Relaxed structures: Al4Se3S

Biaxial strain was applied to Al4Se3S in the (0001) plane. Positive strain is tensile. The atoms and the rest of the lattice relaxed, so that the only stress is the imposed one.

Al4Se3S (P3m1), +0.8% biaxial strain in the (0001) plane, relaxed in r2SCAN+D3(BJ) (VASP):
{"group": "P3m1", "cell": {"a": 3.722, "c": 16.225}, "sites": [["Al", "1a", 0, 0, 0.1734], ["Al", "1a", 0, 0, 0.3318], ["Al", "1c", "2/3", "1/3", 0.6653], ["Al", "1c", "2/3", "1/3", 0.8238], ["S", "1a", 0, 0, 0.6061], ["Se", "1a", 0, 0, 0.8946], ["Se", "1c", "2/3", "1/3", 0.1026], ["Se", "1c", "2/3", "1/3", 0.4026]]}

Al4Se3S (P3m1), +1.6% biaxial strain in the (0001) plane, relaxed in r2SCAN+D3(BJ) (VASP):
{"group": "P3m1", "cell": {"a": 3.752, "c": 16.155}, "sites": [["Al", "1a", 0, 0, 0.1731], ["Al", "1a", 0, 0, 0.3322], ["Al", "1c", "2/3", "1/3", 0.6649], ["Al", "1c", "2/3", "1/3", 0.824], ["S", "1a", 0, 0, 0.6064], ["Se", "1a", 0, 0, 0.8942], ["Se", "1c", "2/3", "1/3", 0.1029], ["Se", "1c", "2/3", "1/3", 0.4024]]}

Al4Se3S (P3m1), +2.4% biaxial strain in the (0001) plane, relaxed in r2SCAN+D3(BJ) (VASP):
{"group": "P3m1", "cell": {"a": 3.781, "c": 16.081}, "sites": [["Al", "1a", 0, 0, 0.1728], ["Al", "1a", 0, 0, 0.3326], ["Al", "1c", "2/3", "1/3", 0.6645], ["Al", "1c", "2/3", "1/3", 0.8242], ["S", "1a", 0, 0, 0.6066], ["Se", "1a", 0, 0, 0.8939], ["Se", "1c", "2/3", "1/3", 0.1032], ["Se", "1c", "2/3", "1/3", 0.4022]]}

Al4Se3S (P3m1), +2.4% biaxial strain in the (0001) plane, relaxed in PBE+D3(BJ) (GPAW):
{"group": "P3m1", "cell": {"a": 3.773, "c": 15.934}, "sites": [["Al", "1a", 0, 0, 0.1722], ["Al", "1a", 0, 0, 0.333], ["Al", "1c", "2/3", "1/3", 0.6639], ["Al", "1c", "2/3", "1/3", 0.8247], ["S", "1a", 0, 0, 0.6038], ["Se", "1a", 0, 0, 0.8972], ["Se", "1c", "2/3", "1/3", 0.0998], ["Se", "1c", "2/3", "1/3", 0.4053]]}

Al4Se3S (P3m1), +2.4% biaxial strain in the (0001) plane, other dimensions held, relaxed in r2SCAN+D3(BJ) (VASP):
{"group": "P3m1", "cell": {"a": 3.781, "c": 16.293}, "sites": [["Al", "1a", 0, 0, 0.1738], ["Al", "1a", 0, 0, 0.3318], ["Al", "1c", "2/3", "1/3", 0.6653], ["Al", "1c", "2/3", "1/3", 0.8233], ["S", "1a", 0, 0, 0.608], ["Se", "1a", 0, 0, 0.8922], ["Se", "1c", "2/3", "1/3", 0.1049], ["Se", "1c", "2/3", "1/3", 0.4007]]}

Al4Se3S (P3m1), +2.4% biaxial strain in the (0001) plane, other dimensions held, relaxed in PBE+D3(BJ) (GPAW):
{"group": "P3m1", "cell": {"a": 3.773, "c": 16.15}, "sites": [["Al", "1a", 0, 0, 0.1731], ["Al", "1a", 0, 0, 0.3319], ["Al", "1c", "2/3", "1/3", 0.665], ["Al", "1c", "2/3", "1/3", 0.824], ["S", "1a", 0, 0, 0.6054], ["Se", "1a", 0, 0, 0.8957], ["Se", "1c", "2/3", "1/3", 0.1013], ["Se", "1c", "2/3", "1/3", 0.4036]]}
